Relaxed structures: Fe3CoNi

Biaxial strain was applied to Fe3CoNi in the (100) plane. Positive strain is tensile. Indices refer to the conventional cell of the ordered crystal (Fmm2). The atoms and the rest of the lattice relaxed, so that the only stress is the imposed one.

Fe3CoNi (Fmm2), -1.2% biaxial strain in the (100) plane, spin-polarized, relaxed in PBEsol (VASP):
{"group": "Fmm2", "cell": {"a": 2.897, "b": 3.881, "c": 19.315}, "sites": [["Co", "4a", 0, 0, 0.4008], ["Fe", "4a", 0, 0, 0.0006], ["Fe", "4a", 0, 0, 0.1989], ["Fe", "4a", 0, 0, 0.8003], ["Ni", "4a", 0, 0, 0.5995]]}

Fe3CoNi (Fmm2), -2.4% biaxial strain in the (100) plane, spin-polarized, relaxed in PBEsol (VASP):
{"group": "Fmm2", "cell": {"a": 2.961, "b": 3.834, "c": 19.081}, "sites": [["Co", "4a", 0, 0, 0.4009], ["Fe", "4a", 0, 0, 0.0009], ["Fe", "4a", 0, 0, 0.1984], ["Fe", "4a", 0, 0, 0.8003], ["Ni", "4a", 0, 0, 0.5995]]}

Fe3CoNi (Fmm2), -3.6% biaxial strain in the (100) plane, spin-polarized, relaxed in PBEsol (VASP):
{"group": "Fmm2", "cell": {"a": 3.033, "b": 3.786, "c": 18.846}, "sites": [["Co", "4a", 0, 0, 0.4011], ["Fe", "4a", 0, 0, 0.0012], ["Fe", "4a", 0, 0, 0.198], ["Fe", "4a", 0, 0, 0.8002], ["Ni", "4a", 0, 0, 0.5995]]}

Fe3CoNi (Fmm2), -3.6% biaxial strain in the (100) plane, other dimensions held, spin-polarized, relaxed in PBEsol (VASP):
{"group": "Fmm2", "cell": {"a": 2.84, "b": 3.786, "c": 18.846}, "sites": [["Co", "4a", 0, 0, 0.4008], ["Fe", "4a", 0, 0, 0.0007], ["Fe", "4a", 0, 0, 0.1988], ["Fe", "4a", 0, 0, 0.8002], ["Ni", "4a", 0, 0, 0.5996]]}
